Relaxed structures: Rb4Au2SbBi

In Rb4Au2SbBi, one Au atom in 8 was replaced by Mn or Cd. All runs used one cell of 32 atoms, in which the atoms and the lattice relaxed.

Rb4Au2SbBi (Amm2), relaxed in r2SCAN:
{"group": "Amm2", "cell": {"a": 7.026, "b": 11.099, "c": 7.982}, "sites": [["Au", "4c", 0.2563, 0, 0.6791], ["Bi", "2a", 0, 0, 0.4195], ["Rb", "4d", 0, 0.165, 0.9943], ["Rb", "4e", 0.5, 0.1679, 0.3511], ["Sb", "2b", 0.5, 0, 0.9335]]}

Rb4Au2SbBi (Amm2), relaxed in PBEsol:
{"group": "Amm2", "cell": {"a": 6.85, "b": 10.98, "c": 7.95}, "sites": [["Au", "4c", 0.2591, 0, 0.6786], ["Bi", "2a", 0, 0, 0.418], ["Rb", "4d", 0, 0.1659, 0.9967], ["Rb", "4e", 0.5, 0.1697, 0.3476], ["Sb", "2b", 0.5, 0, 0.9381]]}

Mn substituting for Au in Rb4Au2SbBi (Amm2), 1 in 8, spin-polarized, relaxed in r2SCAN:
32
Lattice="6.9523 0 -8.1397 6.8521 0 8.0528 0 -11.1082 0" pbc="T T T"
Bi 7.189 0 -4.971
Rb 6.975 -7.409 -4.14
Rb 6.975 -3.699 -4.14
Mn 8.631 0 -2.663
Au 11.476 0 -2.736
Au 5.757 0 -2.563
Rb 3.461 -7.406 -1.282
Rb 10.307 -7.437 -1.284
Rb 3.461 -3.702 -1.282
Rb 10.307 -3.672 -1.284
Sb 3.752 0 -0.788
Bi 6.866 -5.554 -0.73
Sb 10.057 0 -0.427
Rb 6.879 -9.178 0.234
Rb 6.879 -1.93 0.234
Au 1.805 -5.554 1.441
Au 5.135 -5.554 1.412
Au 8.616 -5.554 1.388
Au 12.019 -5.554 1.376
Rb 3.469 -9.156 2.533
Rb 3.469 -1.952 2.533
Rb 10.441 -9.294 2.898
Rb 10.441 -1.814 2.898
Sb 10.324 -5.554 3.421
Sb 3.482 -5.554 3.504
Bi 6.651 0 3.62
Rb 6.88 -7.364 4.019
Rb 6.88 -3.744 4.019
Au 8.667 0 5.472
Bi 6.851 -5.554 7.43
Rb 6.719 -9.322 7.863
Rb 6.719 -1.786 7.863

Mn substituting for Au in Rb4Au2SbBi (Amm2), 1 in 8, spin-polarized, relaxed in PBEsol:
32
Lattice="6.7887 0 -8.0785 6.7075 0 8.0063 0 -10.9942 0" pbc="T T T"
Bi 7.013 0 -4.92
Rb 6.818 -7.345 -4.078
Rb 6.818 -3.649 -4.078
Au 11.24 0 -2.716
Mn 8.431 0 -2.633
Au 5.604 0 -2.53
Rb 10.071 -7.376 -1.295
Rb 3.386 -7.349 -1.29
Rb 3.386 -3.646 -1.29
Rb 10.071 -3.618 -1.295
Bi 6.716 -5.497 -0.728
Sb 3.65 0 -0.728
Sb 9.84 0 -0.428
Rb 6.733 -9.076 0.223
Rb 6.733 -1.919 0.223
Au 1.783 -5.497 1.425
Au 5.006 -5.497 1.406
Au 8.438 -5.497 1.391
Au 11.734 -5.497 1.376
Rb 3.387 -9.05 2.534
Rb 3.387 -1.944 2.534
Rb 10.199 -9.179 2.844
Rb 10.199 -1.815 2.844
Sb 10.096 -5.497 3.447
Sb 3.402 -5.497 3.516
Bi 6.528 0 3.556
Rb 6.727 -7.302 4.015
Rb 6.727 -3.693 4.015
Au 8.485 0 5.443
Bi 6.705 -5.497 7.371
Rb 6.594 -9.212 7.856
Rb 6.594 -1.782 7.856

Cd substituting for Au in Rb4Au2SbBi (Amm2), 1 in 8, spin-polarized, relaxed in r2SCAN:
32
Lattice="6.8853 0 -8.1979 6.8504 0 8.1659 0 -11.1134 0" pbc="T T T"
Bi 6.955 0 -5.049
Rb 6.889 -7.408 -4.167
Rb 6.889 -3.705 -4.167
Cd 8.554 0 -2.651
Au 5.573 0 -2.609
Rb 3.457 -7.412 -1.299
Rb 3.457 -3.702 -1.299
Rb 10.287 -7.436 -1.243
Rb 10.287 -3.677 -1.243
Bi 6.851 -5.557 -0.692
Sb 3.685 0 -0.725
Sb 10.168 0 -0.34
Rb 6.859 -9.199 0.255
Rb 6.859 -1.915 0.255
Au 5.113 -5.557 1.45
Au 8.583 -5.557 1.446
Au 11.964 -5.557 1.437
Au 1.802 -5.557 1.458
Rb 3.443 -9.174 2.591
Rb 3.443 -1.939 2.591
Rb 10.332 -9.262 2.943
Rb 10.332 -1.851 2.943
Sb 3.457 -5.557 3.545
Sb 10.276 -5.557 3.497
Bi 6.684 0 3.649
Rb 6.847 -7.366 4.102
Rb 6.847 -3.748 4.102
Au 4.661 0 5.534
Au 8.666 0 5.558
Bi 6.863 -5.557 7.539
Rb 6.795 -9.3 7.978
Rb 6.795 -1.813 7.978

Cd substituting for Au in Rb4Au2SbBi (Amm2), 1 in 8, spin-polarized, relaxed in PBEsol:
32
Lattice="6.7392 0 -8.1403 6.7129 0 8.115 0 -11.0042 0" pbc="T T T"
Bi 6.785 0 -5.012
Rb 6.742 -7.341 -4.123
Rb 6.742 -3.663 -4.123
Au 5.428 0 -2.584
Cd 8.366 0 -2.629
Rb 3.391 -7.36 -1.312
Rb 3.391 -3.645 -1.312
Rb 10.076 -7.373 -1.248
Rb 10.076 -3.631 -1.248
Bi 6.708 -5.502 -0.693
Sb 3.597 0 -0.671
Sb 9.972 0 -0.34
Rb 6.719 -9.098 0.254
Rb 6.719 -1.906 0.254
Au 1.796 -5.502 1.442
Au 4.989 -5.502 1.441
Au 8.416 -5.502 1.442
Au 11.697 -5.502 1.431
Rb 3.369 -9.069 2.581
Rb 3.369 -1.935 2.581
Rb 10.102 -9.149 2.885
Rb 10.102 -1.855 2.885
Sb 10.062 -5.502 3.513
Sb 3.387 -5.502 3.56
Bi 6.57 0 3.592
Rb 6.703 -7.306 4.099
Rb 6.703 -3.698 4.099
Au 4.589 0 5.488
Au 8.508 0 5.52
Bi 6.728 -5.502 7.487
Rb 6.679 -9.197 7.956
Rb 6.679 -1.808 7.956
